Relaxed structures: In2O3

Films of In2O3 with (0001) faces were cut to different thicknesses. Each has the bulk's composition, and bare surfaces. The in-plane lattice was held at the bulk's, and all atoms relaxed.

The (0001) surface of In2O3 (R-3c), 4.9 Å film, relaxed in PBEsol (VASP):
10
Lattice="5.5181 0 0 -2.759 4.7788 0 0 0 17.1491" pbc="T T F"
In 2.759 1.593 7.013
O -0.786 1.593 7.342
O 1.773 3.301 7.342
O -0.986 4.663 7.342
In 0 0 8.575
In 0 3.186 8.575
O 0.786 1.593 9.807
O -1.773 3.301 9.807
O 0.986 4.663 9.807
In 2.759 1.593 10.136
